Relaxed structures: GeS2

In GeS2, a fraction x of the Ge atoms was replaced by Si. Every composition used one cell of 18 atoms with 6 of these sites, and the atoms and the lattice relaxed.

GeS2 (Fdd2), relaxed in GAM (VASP):
{"group": "Fdd2", "cell": {"a": 11.436, "b": 22.938, "c": 7.811}, "sites": [["Ge", "8a", 0, 0, 0.0053], ["Ge", "16b", 0.1133, 0.1136, 0.2539], ["S", "16b", 0.0498, 0.4276, 0.3297], ["S", "16b", 0.0786, 0.3706, 0.7757], ["S", "16b", 0.0926, 0.2752, 0.4068]]}

Si2GeS6 (Fdd2), relaxed in PBEsol (our DFT code) (doubtful: two programs disagree under PBEsol):
{"group": "Fdd2", "cell": {"a": 10.515, "b": 22.308, "c": 7.909}, "sites": [["Ge", "8a", 0, 0, 0.0182], ["S", "16b", 0.0395, 0.4254, 0.3355], ["S", "16b", 0.0769, 0.2745, 0.4174], ["S", "16b", 0.0831, 0.3752, 0.7589], ["Si", "16b", 0.1192, 0.1124, 0.2478]]}

Si2GeS6 (Fdd2), relaxed in GAM (VASP):
{"group": "Fdd2", "cell": {"a": 10.856, "b": 22.55, "c": 7.784}, "sites": [["Ge", "8a", 0, 0, 0.0118], ["S", "16b", 0.0465, 0.4255, 0.3353], ["S", "16b", 0.0784, 0.3729, 0.7619], ["S", "16b", 0.0861, 0.2773, 0.4154], ["Si", "16b", 0.1161, 0.1136, 0.2502]]}

Si5GeS12 (C2), relaxed in PBEsol (our DFT code) (doubtful: two programs disagree under PBEsol):
{"group": "C2", "cell": {"a": 10.552, "b": 7.883, "c": 12.213, "beta": 115.36}, "sites": [["Ge", "2b", 0, 0.2659, 0.5], ["S", "4c", 0.0341, 0.0836, 0.6509], ["S", "4c", 0.0426, 0.5092, 0.7532], ["S", "4c", 0.1121, 0.8413, 0.1428], ["S", "4c", 0.1425, 0.163, 0.9542], ["S", "4c", 0.1975, 0.4147, 0.5503], ["S", "4c", 0.2112, 0.2621, 0.253], ["Si", "2a", 0, 0.0182, 0], ["Si", "4c", 0.0039, 0.2475, 0.7764], ["Si", "4c", 0.231, 0.4991, 0.727]]}

SiS2 (Fdd2), relaxed in r2SCAN (our DFT code) (doubtful: two programs disagree under PBEsol):
{"group": "Fdd2", "cell": {"a": 10.794, "b": 21.992, "c": 7.787}, "sites": [["S", "16b", 0.0464, 0.4281, 0.3388], ["S", "16b", 0.0829, 0.3709, 0.7648], ["S", "16b", 0.09, 0.2752, 0.4083], ["Si", "8a", 0, 0, 0.0127], ["Si", "16b", 0.1127, 0.1136, 0.2506]]}

SiS2 (Fdd2), relaxed in PBEsol (our DFT code) (doubtful: two programs disagree under PBEsol):
{"group": "Fdd2", "cell": {"a": 10.616, "b": 21.833, "c": 7.822}, "sites": [["S", "16b", 0.0427, 0.4277, 0.3383], ["S", "16b", 0.0849, 0.3718, 0.7635], ["S", "16b", 0.0856, 0.2735, 0.4101], ["Si", "8a", 0, 0, 0.0155], ["Si", "16b", 0.1143, 0.1129, 0.2492]]}

SiS2 (Fdd2), relaxed in GAM (VASP):
{"group": "Fdd2", "cell": {"a": 10.779, "b": 22.042, "c": 7.841}, "sites": [["S", "16b", 0.0508, 0.4291, 0.343], ["S", "16b", 0.0866, 0.3703, 0.7616], ["S", "16b", 0.0935, 0.2775, 0.4071], ["Si", "8a", 0, 0, 0.0123], ["Si", "16b", 0.1084, 0.1146, 0.2509]]}
